Relaxed structures: AuGa

In AuGa, every Ga atom was replaced by Zn, Cd or In. Each began in the structure of AuGa, and the atoms and the lattice relaxed within its symmetry.

AuGa (Pnma), relaxed in rMS-RPBEl (VASP):
{"group": "Pnma", "cell": {"a": 6.033, "b": 3.683, "c": 6.324}, "sites": [["Au", "4c", 0.007, 0.25, 0.313], ["Ga", "4c", 0.1792, 0.25, 0.92]]}

AuZn (Pnma), unstable to distortion according to a learned potential, relaxed in PBEsol (our DFT code):
{"group": "Pnma", "cell": {"a": 6.025, "b": 3.138, "c": 6.857}, "sites": [["Au", "4c", 0.0123, 0.25, 0.3139], ["Zn", "4c", 0.1694, 0.25, 0.952]]}

AuCd (Pnma), relaxed in PBEsol (our DFT code):
{"group": "Pnma", "cell": {"a": 5.194, "b": 4.795, "c": 5.827}, "sites": [["Au", "4c", 0.0904, 0.25, 0.3736], ["Cd", "4c", 0.0996, 0.25, 0.8768]]}

AuCd (Pnma), relaxed in r2SCAN (our DFT code):
{"group": "Pnma", "cell": {"a": 5.234, "b": 4.846, "c": 5.902}, "sites": [["Au", "4c", 0.0936, 0.25, 0.3747], ["Cd", "4c", 0.1009, 0.25, 0.8776]]}

AuCd (Pnma), relaxed in rMS-RPBEl (VASP):
{"group": "Pnma", "cell": {"a": 5.231, "b": 4.836, "c": 5.88}, "sites": [["Au", "4c", 0.0882, 0.25, 0.3734], ["Cd", "4c", 0.1012, 0.25, 0.8769]]}

AuIn (Pnma), relaxed in PBEsol (our DFT code):
{"group": "Pnma", "cell": {"a": 6.972, "b": 3.843, "c": 6.194}, "sites": [["Au", "4c", 0.0196, 0.25, 0.6723], ["In", "4c", 0.1811, 0.25, 0.0894]]}

AuIn (Pnma), relaxed in rMS-RPBEl (VASP):
{"group": "Pnma", "cell": {"a": 7.004, "b": 3.873, "c": 6.22}, "sites": [["Au", "4c", 0.0187, 0.25, 0.6719], ["In", "4c", 0.1813, 0.25, 0.0897]]}

AuCd (Pnma), held on the lattice of AuGa, relaxed in PBEsol (our DFT code):
{"group": "Pnma", "cell": {"a": 6.053, "b": 3.634, "c": 6.321}, "sites": [["Au", "4c", 0.0271, 0.25, 0.3384], ["Cd", "4c", 0.1543, 0.25, 0.9174]]}

AuCd (Pnma), held on the lattice of AuGa, relaxed in r2SCAN (our DFT code):
{"group": "Pnma", "cell": {"a": 6.087, "b": 3.662, "c": 6.364}, "sites": [["Au", "4c", 0.0264, 0.25, 0.3375], ["Cd", "4c", 0.1553, 0.25, 0.9173]]}

AuCd (Pnma), held on the lattice of AuGa, relaxed in rMS-RPBEl (VASP):
{"group": "Pnma", "cell": {"a": 6.068, "b": 3.654, "c": 6.34}, "sites": [["Au", "4c", 0.0268, 0.25, 0.34], ["Cd", "4c", 0.1537, 0.25, 0.9161]]}
